Relaxed structures: Ca2MgPt4Al3

One point defect at a time was put into Ca2MgPt4Al3: Ca vacancy; Pt vacancy (site 3 of 3). The perfect cell has 40 atoms. Its lattice was held, and the atoms relaxed.

Ca2MgPt4Al3 (P-4m2), relaxed in r2SCAN:
{"group": "P-4m2", "cell": {"a": 4.153, "c": 10.924}, "sites": [["Al", "1b", 0.5, 0.5, 0], ["Al", "2g", 0, 0.5, 0.6276], ["Ca", "2g", 0, 0.5, 0.2524], ["Mg", "1a", 0, 0, 0], ["Pt", "1c", 0.5, 0.5, 0.5], ["Pt", "1d", 0, 0, 0.5], ["Pt", "2g", 0, 0.5, 0.8557]]}

Ca2MgPt4Al3 (P-4m2), relaxed in PBEsol:
{"group": "P-4m2", "cell": {"a": 4.121, "c": 10.945}, "sites": [["Al", "1b", 0.5, 0.5, 0], ["Al", "2g", 0, 0.5, 0.6287], ["Ca", "2g", 0, 0.5, 0.2525], ["Mg", "1a", 0, 0, 0], ["Pt", "1c", 0.5, 0.5, 0.5], ["Pt", "1d", 0, 0, 0.5], ["Pt", "2g", 0, 0.5, 0.8551]]}

A neutral Ca vacancy in Ca2MgPt4Al3 (P-4m2), 40-atom cell, relaxed in r2SCAN:
39
Lattice="0 8.3053 0 -8.3053 0 0 4.1526 4.1526 10.924" pbc="T T T"
Al -6.234 2.076 0.026
Al -2.071 2.076 0.026
Al -6.226 6.229 0.006
Al -2.079 6.229 0.006
Mg 0 0.047 0.065
Mg 0 4.106 0.065
Pt -6.19 4.177 1.561
Pt -2.115 4.177 1.561
Pt -6.19 8.281 1.561
Pt -2.115 8.281 1.561
Ca -4.153 2.076 2.754
Ca -4.153 6.229 2.779
Ca 0 6.229 2.762
Al -6.292 4.085 4.045
Al -2.014 4.085 4.045
Al -6.292 8.372 4.045
Al -2.014 8.372 4.045
Pt -4.153 4.147 5.425
Pt -6.229 6.229 5.413
Pt -2.076 6.229 5.413
Pt -4.153 8.311 5.425
Pt 0 4.149 5.493
Pt 0 8.309 5.493
Pt -2.078 10.382 5.502
Pt 2.078 10.382 5.502
Al -4.153 6.229 6.813
Al 0 6.229 6.833
Al -4.153 10.382 6.861
Al 0 10.382 6.876
Ca -2.089 4.161 8.175
Ca 2.089 4.161 8.175
Ca -2.089 8.297 8.175
Ca 2.089 8.297 8.175
Pt -4.153 6.229 9.335
Pt 0 6.229 9.332
Pt 0 10.382 9.35
Pt -4.153 10.382 9.381
Mg 0 4.151 10.906
Mg 0 8.307 10.906

A neutral Ca vacancy in Ca2MgPt4Al3 (P-4m2), 40-atom cell, relaxed in PBEsol:
39
Lattice="0 8.2412 0 -8.2412 0 0 4.1206 4.1206 10.945" pbc="T T T"
Al -6.186 2.06 0.027
Al -2.055 2.06 0.027
Al -6.177 6.181 0.005
Al -2.064 6.181 0.005
Mg 0 0.043 0.063
Mg 0 4.077 0.063
Pt -6.141 4.146 1.57
Pt -2.1 4.146 1.57
Pt -6.141 8.216 1.57
Pt -2.1 8.216 1.57
Ca -4.121 2.06 2.758
Ca -4.121 6.181 2.79
Ca 0 6.181 2.764
Al -6.248 4.049 4.04
Al -1.993 4.049 4.04
Al -6.248 8.313 4.04
Al -1.993 8.313 4.04
Pt -4.121 4.114 5.432
Pt -6.182 6.181 5.421
Pt -2.059 6.181 5.421
Pt -4.121 8.248 5.432
Pt 0 4.118 5.508
Pt 0 8.244 5.508
Pt -2.063 10.301 5.517
Pt 2.063 10.301 5.517
Al -4.121 6.181 6.836
Al 0 6.181 6.861
Al -4.121 10.301 6.89
Al 0 10.301 6.903
Ca -2.073 4.129 8.19
Ca 2.073 4.129 8.19
Ca -2.073 8.233 8.19
Ca 2.073 8.233 8.19
Pt -4.121 6.181 9.345
Pt 0 6.181 9.345
Pt -4.121 10.301 9.393
Pt 0 10.301 9.362
Mg 0 4.12 10.925
Mg 0 8.242 10.925

A neutral Pt vacancy (site 3 of 3) in Ca2MgPt4Al3 (P-4m2), 40-atom cell, relaxed in r2SCAN:
39
Lattice="0 8.3053 0 -8.3053 0 0 4.1526 4.1526 10.924" pbc="T T T"
Mg 0 0.053 0.029
Mg 0 4.1 0.029
Al -6.389 6.229 0.158
Al -1.916 6.229 0.158
Pt -6.182 4.13 1.556
Pt -2.123 4.13 1.556
Pt -6.182 8.328 1.556
Pt -2.123 8.328 1.556
Ca -4.153 2.076 2.728
Ca 0 2.076 2.771
Ca -4.153 6.229 2.78
Ca 0 6.229 2.847
Al -6.225 4.135 4.061
Al -2.08 4.135 4.061
Al -6.225 8.323 4.061
Al -2.08 8.323 4.061
Pt -4.153 4.144 5.463
Pt 0 4.161 5.457
Pt -2.07 6.229 5.452
Pt 2.07 6.229 5.452
Pt -4.153 8.314 5.463
Pt 0 8.297 5.457
Pt -6.216 10.382 5.48
Pt -2.089 10.382 5.48
Al -4.153 6.229 6.829
Al 0 10.382 6.816
Al 0 6.229 6.871
Al -4.153 10.382 6.902
Ca -2.116 4.168 8.143
Ca 2.116 4.168 8.143
Ca -2.116 8.29 8.143
Ca 2.116 8.29 8.143
Pt -4.153 6.229 9.326
Pt 0 6.229 9.348
Pt -4.153 10.382 9.402
Mg 0 8.468 10.812
Mg 0 12.295 10.812
Al -2.034 6.229 10.885
Al 2.034 6.229 10.885

A neutral Pt vacancy (site 3 of 3) in Ca2MgPt4Al3 (P-4m2), 40-atom cell, relaxed in PBEsol:
39
Lattice="0 8.2412 0 -8.2412 0 0 4.1206 4.1206 10.945" pbc="T T T"
Mg 0 0.057 0.037
Mg 0 4.063 0.037
Al -6.342 6.181 0.157
Al -1.899 6.181 0.157
Pt -6.12 4.095 1.564
Pt -2.121 4.095 1.564
Pt -6.12 8.267 1.564
Pt -2.121 8.267 1.564
Ca -4.121 2.06 2.739
Ca 0 2.06 2.776
Ca -4.121 6.181 2.789
Ca 0 6.181 2.854
Al -6.18 4.099 4.058
Al -2.061 4.099 4.058
Al -6.18 8.263 4.058
Al -2.061 8.263 4.058
Pt -4.121 4.111 5.474
Pt 0 4.12 5.475
Pt -2.054 6.181 5.458
Pt 2.054 6.181 5.458
Pt 0 8.242 5.475
Pt -4.121 8.251 5.474
Pt -2.064 10.301 5.5
Pt 2.064 10.301 5.5
Al -4.121 6.181 6.851
Al 0 6.181 6.888
Al -4.121 10.301 6.922
Al 0 10.301 6.891
Ca -2.107 4.142 8.155
Ca 2.107 4.142 8.155
Ca -2.107 8.22 8.155
Ca 2.107 8.22 8.155
Pt -4.121 6.181 9.339
Pt 0 6.181 9.355
Pt -4.121 10.301 9.413
Mg 0 8.431 10.795
Mg 0 12.172 10.795
Al -2.009 6.181 10.909
Al 2.009 6.181 10.909
